Relaxed structures: Cd5S3SeTe

Films of Cd5S3SeTe with (100) faces were cut to different thicknesses. Each has the bulk's composition, and bare surfaces. Indices refer to the conventional cell of the ordered crystal (Imm2). On the tetragonal axes of the simpler crystal in which S and Se aren't told apart, (100) is of the type {100}. The in-plane lattice was held at the bulk's, and all atoms relaxed.

Cd5S3SeTe (Imm2), relaxed in HSE06:
{"group": "Imm2", "cell": {"a": 4.304, "b": 4.304, "c": 30.208}, "sites": [["Cd", "2a", 0, 0, 0.1921], ["Cd", "2a", 0, 0, 0.4032], ["Cd", "2a", 0, 0, 0.5986], ["Cd", "2a", 0, 0, 0.81], ["Cd", "2a", 0, 0, 0.996], ["S", "2b", 0, 0.5, 0.1452], ["S", "2b", 0, 0.5, 0.3568], ["S", "2b", 0, 0.5, 0.9495], ["Se", "2b", 0, 0.5, 0.5473], ["Te", "2b", 0, 0.5, 0.7511]]}

The (100) surface of Cd5S3SeTe (Imm2), 4.3 Å film, relaxed in HSE06:
20
Lattice="4.3036 0 0 0 30.208 0 0 0 15.1306" pbc="T T F"
Te 0 22.032 4.376
Se 0 28.833 4.778
Cd 2.152 27.573 5.485
Cd 2.152 21.108 5.81
Cd 0 24.359 5.856
S 2.152 25.387 6.593
Cd 0 0.252 6.775
S 0 4.652 7.28
S 0 16.085 7.338
Cd 2.152 3.417 7.49
Cd 0 18.521 7.64
S 2.152 0.981 7.793
S 2.152 19.756 7.85
Cd 2.152 15.356 8.355
S 0 10.283 8.537
Cd 0 6.004 9.321
Cd 2.152 9.255 9.274
Cd 0 12.469 9.646
Se 2.152 13.729 10.352
Te 2.152 6.928 10.755

The (100) surface of Cd5S3SeTe (Imm2), 4.3 Å film, relaxed in PBEsol:
20
Lattice="4.2611 0 0 0 29.848 0 0 0 15.1306" pbc="T T F"
Te 0 21.747 4.378
Se 0 28.499 4.785
Cd 2.131 27.243 5.516
Cd 2.131 20.856 5.836
Cd 0 24.056 5.848
S 2.131 25.07 6.616
Cd 0 0.256 6.779
S 0 4.622 7.246
S 0 15.891 7.311
Cd 2.131 3.386 7.495
Cd 0 18.31 7.636
S 2.131 0.967 7.82
S 2.131 19.546 7.885
Cd 2.131 15.18 8.352
S 0 10.146 8.514
Cd 0 5.932 9.295
Cd 2.131 9.132 9.283
Cd 0 12.319 9.615
Se 2.131 13.575 10.346
Te 2.131 6.823 10.753

The (100) surface of Cd5S3SeTe (Imm2), 4.3 Å film, relaxed in r2SCAN:
20
Lattice="4.3047 0 0 0 30.0756 0 0 0 15.1306" pbc="T T F"
Te 0 21.92 4.372
Se 0 28.703 4.784
Cd 2.152 27.454 5.515
Cd 2.152 21.027 5.831
Cd 0 24.246 5.856
S 2.152 25.261 6.618
Cd 0 0.258 6.78
S 0 4.644 7.251
S 0 16.011 7.319
Cd 2.152 3.412 7.494
Cd 0 18.449 7.637
S 2.152 0.973 7.811
S 2.152 19.682 7.879
Cd 2.152 15.296 8.351
S 0 10.223 8.513
Cd 0 5.99 9.3
Cd 2.152 9.208 9.274
Cd 0 12.416 9.616
Se 2.152 13.665 10.347
Te 2.152 6.882 10.759

The (100) surface of Cd5S3SeTe (Imm2), 6.4 Å film, relaxed in HSE06:
30
Lattice="4.3036 0 0 0 30.208 0 0 0 17.2611" pbc="T T F"
Te 0 22.717 6.118
Se 0 28.64 6.303
S 0 10.693 6.436
S 0 16.69 6.431
S 0 4.183 6.465
Cd 2.152 9.512 6.82
Cd 2.152 3.029 6.899
Cd 2.152 15.53 6.852
Cd 2.152 21.224 6.883
Cd 2.152 27.353 6.895
S 2.152 1.191 8.631
Cd 0 5.535 8.631
Te 2.152 7.37 8.631
Cd 0 11.995 8.631
Se 2.152 13.588 8.631
Cd 0 17.981 8.631
S 2.152 19.428 8.631
Cd 0 24.06 8.631
S 2.152 25.533 8.631
Cd 0 29.953 8.631
Cd 2.152 3.029 10.362
Cd 2.152 9.512 10.441
Cd 2.152 15.53 10.409
Cd 2.152 21.224 10.378
Cd 2.152 27.353 10.367
S 0 4.183 10.796
S 0 10.693 10.825
S 0 16.69 10.83
Se 0 28.64 10.958
Te 0 22.717 11.143

The (100) surface of Cd5S3SeTe (Imm2), 6.4 Å film, relaxed in PBEsol:
30
Lattice="4.2611 0 0 0 29.848 0 0 0 17.2611" pbc="T T F"
Te 0 22.464 6.125
Se 0 28.311 6.299
S 0 10.574 6.433
S 0 16.511 6.428
S 0 4.137 6.456
Cd 2.131 2.998 6.949
Cd 2.131 9.405 6.877
Cd 2.131 15.365 6.907
Cd 2.131 20.996 6.935
Cd 2.131 27.041 6.944
S 2.131 1.147 8.631
Cd 0 5.43 8.631
Te 2.131 7.251 8.631
Cd 0 11.821 8.631
Se 2.131 13.405 8.631
Cd 0 17.751 8.631
S 2.131 19.182 8.631
Cd 0 23.749 8.631
S 2.131 25.207 8.631
Cd 0 29.56 8.631
Cd 2.131 2.998 10.312
Cd 2.131 20.996 10.326
Cd 2.131 27.041 10.317
Cd 2.131 9.405 10.384
Cd 2.131 15.365 10.354
S 0 4.137 10.805
S 0 10.574 10.828
S 0 16.511 10.833
Se 0 28.311 10.962
Te 0 22.464 11.137

The (100) surface of Cd5S3SeTe (Imm2), 6.4 Å film, relaxed in r2SCAN:
30
Lattice="4.3047 0 0 0 30.0756 0 0 0 17.2611" pbc="T T F"
Te 0 22.627 6.107
Se 0 28.517 6.29
S 0 10.656 6.427
S 0 16.633 6.418
S 0 4.153 6.453
Cd 2.152 9.484 6.846
Cd 2.152 3.009 6.915
Cd 2.152 15.482 6.871
Cd 2.152 21.146 6.9
Cd 2.152 27.24 6.908
S 2.152 1.159 8.631
Cd 0 5.483 8.631
Te 2.152 7.32 8.631
Cd 0 11.936 8.631
Se 2.152 13.526 8.631
Cd 0 17.895 8.631
S 2.152 19.335 8.631
Cd 0 23.94 8.631
S 2.152 25.41 8.631
Cd 0 29.794 8.631
Cd 2.152 3.009 10.346
Cd 2.152 9.484 10.415
Cd 2.152 15.482 10.39
Cd 2.152 21.146 10.361
Cd 2.152 27.24 10.353
S 0 4.153 10.808
S 0 10.656 10.834
S 0 16.633 10.843
Se 0 28.517 10.971
Te 0 22.627 11.154

The (100) surface of Cd5S3SeTe (Imm2), 8.5 Å film, relaxed in HSE06:
40
Lattice="4.3036 0 0 0 30.208 0 0 0 19.3917" pbc="T T F"
S 0 4.053 5.927
S 0 10.959 6.059
Se 0 28.327 6.324
Cd 2.152 9.78 6.446
Cd 2.152 3.005 6.596
Te 0 22.548 6.576
S 0 16.93 6.748
Cd 2.152 15.76 7.16
Cd 2.152 27.215 7.233
Cd 2.152 21.199 7.608
Cd 0 5.709 7.81
Te 2.152 7.495 8.035
Cd 0 12.123 8.292
Cd 0 30.043 8.306
S 2.152 1.26 8.39
Se 2.152 13.643 8.683
Cd 0 24.121 8.888
Cd 0 18.037 9.007
S 2.152 25.555 9.095
S 2.152 19.423 9.344
S 0 4.319 10.048
S 0 10.451 10.296
Cd 2.152 2.933 10.385
Cd 2.152 9.017 10.504
Se 0 28.747 10.709
S 0 16.364 11.001
Cd 2.152 14.939 11.086
Cd 2.152 27.227 11.099
Te 0 22.599 11.356
Cd 2.152 20.813 11.582
Cd 0 6.095 11.784
Cd 0 0.656 12.231
Cd 0 12.111 12.158
S 2.152 1.826 12.644
Te 2.152 7.444 12.816
Cd 0 18.109 12.796
Cd 0 24.884 12.946
Se 2.152 13.223 13.068
S 2.152 26.063 13.332
S 2.152 19.157 13.464

The (100) surface of Cd5S3SeTe (Imm2), 8.5 Å film, relaxed in PBEsol:
40
Lattice="4.2611 0 0 0 29.848 0 0 0 19.3917" pbc="T T F"
S 0 4.006 5.923
S 0 10.856 6.064
Se 0 27.972 6.329
Cd 2.131 9.69 6.513
Te 0 22.27 6.597
Cd 2.131 2.992 6.657
S 0 16.755 6.764
Cd 2.131 15.6 7.24
Cd 2.131 26.901 7.298
Cd 2.131 20.959 7.679
Cd 0 5.633 7.805
Te 2.131 7.401 8.052
Cd 0 11.968 8.299
Cd 0 29.666 8.302
S 2.131 1.227 8.402
Se 2.131 13.472 8.711
Cd 0 23.814 8.897
Cd 0 17.813 9.024
S 2.131 25.23 9.121
S 2.131 19.179 9.381
S 0 4.255 10.011
S 0 10.306 10.27
Cd 2.131 2.889 10.367
Cd 2.131 8.89 10.495
Se 0 28.396 10.681
S 0 16.151 10.99
Cd 2.131 14.742 11.089
Cd 2.131 26.892 11.093
Te 0 22.325 11.34
Cd 2.131 20.557 11.587
Cd 0 6.035 11.713
Cd 0 11.977 12.094
Cd 0 0.676 12.152
S 2.131 1.831 12.628
Cd 0 17.916 12.735
Te 2.131 7.346 12.795
Cd 0 24.614 12.879
Se 2.131 13.048 13.063
S 2.131 25.78 13.328
S 2.131 18.93 13.469

The (100) surface of Cd5S3SeTe (Imm2), 8.5 Å film, relaxed in r2SCAN:
40
Lattice="4.3047 0 0 0 30.0756 0 0 0 19.3917" pbc="T T F"
S 0 4.024 5.909
S 0 10.935 6.045
Se 0 28.187 6.312
Cd 2.152 9.767 6.474
Cd 2.152 3 6.617
Te 0 22.442 6.571
S 0 16.876 6.738
Cd 2.152 15.716 7.192
Cd 2.152 27.101 7.257
Cd 2.152 21.112 7.636
Cd 0 5.675 7.795
Te 2.152 7.458 8.029
Cd 0 12.071 8.29
Cd 0 29.897 8.296
S 2.152 1.238 8.395
Se 2.152 13.582 8.692
Cd 0 24.002 8.888
Cd 0 17.951 9.01
S 2.152 25.431 9.111
S 2.152 19.327 9.364
S 0 4.289 10.028
S 0 10.393 10.281
Cd 2.152 2.914 10.381
Cd 2.152 8.964 10.503
Se 0 28.62 10.7
S 0 16.276 10.996
Cd 2.152 14.86 11.096
Cd 2.152 27.108 11.102
Te 0 22.496 11.363
Cd 2.152 20.713 11.597
Cd 0 6.074 11.755
Cd 0 12.063 12.135
Cd 0 0.679 12.2
S 2.152 1.838 12.654
Te 2.152 7.404 12.821
Cd 0 18.038 12.775
Cd 0 24.805 12.918
Se 2.152 13.149 13.079
S 2.152 25.973 13.347
S 2.152 19.062 13.483
